Relaxed structures: Ga2AlN2P

Biaxial strain was applied to Ga2AlN2P in the (010) plane. Positive strain is tensile. Indices refer to the conventional cell of the ordered crystal (Imm2). The atoms and the rest of the lattice relaxed, so that the only stress is the imposed one.

Ga2AlN2P (Imm2), relaxed in LDA (GPAW):
{"group": "Imm2", "cell": {"a": 3.379, "b": 10.111, "c": 4.784}, "sites": [["Al", "2a", 0, 0, 0.9313], ["Ga", "4d", 0, 0.3139, 0.0292], ["N", "4d", 0, 0.1679, 0.7558], ["P", "2b", 0, 0.5, 0.7489]]}

Ga2AlN2P (Imm2), relaxed in GAM (VASP):
{"group": "Imm2", "cell": {"a": 3.45, "b": 10.24, "c": 4.88}, "sites": [["Al", "2a", 0, 0, 0.9395], ["Ga", "4d", 0, 0.3161, 0.0244], ["N", "4d", 0, 0.1662, 0.7581], ["P", "2b", 0, 0.5, 0.7455]]}

Ga2AlN2P (Imm2), -0.5% biaxial strain in the (010) plane, relaxed in r2SCAN (VASP):
{"group": "Imm2", "cell": {"a": 3.379, "b": 10.163, "c": 4.769}, "sites": [["Al", "2a", 0, 0, 0.9315], ["Ga", "4d", 0, 0.3139, 0.0278], ["N", "4d", 0, 0.1684, 0.7561], ["P", "2b", 0, 0.5, 0.7507]]}

Ga2AlN2P (Imm2), -0.5% biaxial strain in the (010) plane, relaxed in PBEsol (VASP):
{"group": "Imm2", "cell": {"a": 3.368, "b": 10.172, "c": 4.757}, "sites": [["Al", "2a", 0, 0, 0.9293], ["Ga", "4d", 0, 0.3132, 0.0286], ["N", "4d", 0, 0.1693, 0.7554], ["P", "2b", 0, 0.5, 0.7527]]}

Ga2AlN2P (Imm2), -0.5% biaxial strain in the (010) plane, relaxed in LDA (GPAW):
{"group": "Imm2", "cell": {"a": 3.363, "b": 10.144, "c": 4.76}, "sites": [["Al", "2a", 0, 0, 0.9303], ["Ga", "4d", 0, 0.3139, 0.0287], ["N", "4d", 0, 0.1679, 0.7563], ["P", "2b", 0, 0.5, 0.7497]]}

Ga2AlN2P (Imm2), +0.5% biaxial strain in the (010) plane, relaxed in r2SCAN (VASP):
{"group": "Imm2", "cell": {"a": 3.412, "b": 10.11, "c": 4.817}, "sites": [["Al", "2a", 0, 0, 0.9333], ["Ga", "4d", 0, 0.314, 0.0283], ["N", "4d", 0, 0.1684, 0.7555], ["P", "2b", 0, 0.5, 0.7492]]}

Ga2AlN2P (Imm2), +0.5% biaxial strain in the (010) plane, relaxed in PBEsol (VASP):
{"group": "Imm2", "cell": {"a": 3.401, "b": 10.115, "c": 4.805}, "sites": [["Al", "2a", 0, 0, 0.9313], ["Ga", "4d", 0, 0.3133, 0.0292], ["N", "4d", 0, 0.1693, 0.7546], ["P", "2b", 0, 0.5, 0.7511]]}

Ga2AlN2P (Imm2), +0.5% biaxial strain in the (010) plane, relaxed in LDA (GPAW):
{"group": "Imm2", "cell": {"a": 3.397, "b": 10.08, "c": 4.808}, "sites": [["Al", "2a", 0, 0, 0.9322], ["Ga", "4d", 0, 0.3139, 0.0296], ["N", "4d", 0, 0.168, 0.7553], ["P", "2b", 0, 0.5, 0.7481]]}

Ga2AlN2P (Imm2), +1% biaxial strain in the (010) plane, relaxed in r2SCAN (VASP):
{"group": "Imm2", "cell": {"a": 3.429, "b": 10.084, "c": 4.841}, "sites": [["Al", "2a", 0, 0, 0.0659], ["Ga", "4d", 0, 0.314, 0.9715], ["N", "4d", 0, 0.1683, 0.2448], ["P", "2b", 0, 0.5, 0.2515]]}

Ga2AlN2P (Imm2), +1% biaxial strain in the (010) plane, relaxed in PBEsol (VASP):
{"group": "Imm2", "cell": {"a": 3.418, "b": 10.088, "c": 4.829}, "sites": [["Al", "2a", 0, 0, 0.0678], ["Ga", "4d", 0, 0.3133, 0.9706], ["N", "4d", 0, 0.1692, 0.2456], ["P", "2b", 0, 0.5, 0.2497]]}

Ga2AlN2P (Imm2), +1% biaxial strain in the (010) plane, relaxed in LDA (GPAW):
{"group": "Imm2", "cell": {"a": 3.414, "b": 10.051, "c": 4.832}, "sites": [["Al", "2a", 0, 0, 0.9331], ["Ga", "4d", 0, 0.3139, 0.0299], ["N", "4d", 0, 0.168, 0.7549], ["P", "2b", 0, 0.5, 0.7473]]}

Ga2AlN2P (Imm2), +1% biaxial strain in the (010) plane, relaxed in GAM (VASP):
{"group": "Imm2", "cell": {"a": 3.485, "b": 10.199, "c": 4.929}, "sites": [["Al", "2a", 0, 0, 0.9409], ["Ga", "4d", 0, 0.3163, 0.0245], ["N", "4d", 0, 0.166, 0.758], ["P", "2b", 0, 0.5, 0.744]]}

Ga2AlN2P (Imm2), +1% biaxial strain in the (010) plane, other dimensions held, relaxed in r2SCAN (VASP):
{"group": "Imm2", "cell": {"a": 3.429, "b": 10.136, "c": 4.841}, "sites": [["Al", "2a", 0, 0, 0.0662], ["Ga", "4d", 0, 0.3141, 0.9719], ["N", "4d", 0, 0.1683, 0.2444], ["P", "2b", 0, 0.5, 0.2512]]}

Ga2AlN2P (Imm2), +1% biaxial strain in the (010) plane, other dimensions held, relaxed in PBEsol (VASP):
{"group": "Imm2", "cell": {"a": 3.418, "b": 10.143, "c": 4.829}, "sites": [["Al", "2a", 0, 0, 0.0682], ["Ga", "4d", 0, 0.3134, 0.9711], ["N", "4d", 0, 0.1692, 0.2452], ["P", "2b", 0, 0.5, 0.2493]]}

Ga2AlN2P (Imm2), +1% biaxial strain in the (010) plane, other dimensions held, relaxed in LDA (GPAW):
{"group": "Imm2", "cell": {"a": 3.414, "b": 10.11, "c": 4.832}, "sites": [["Al", "2a", 0, 0, 0.9326], ["Ga", "4d", 0, 0.3139, 0.0294], ["N", "4d", 0, 0.1679, 0.7554], ["P", "2b", 0, 0.5, 0.7478]]}
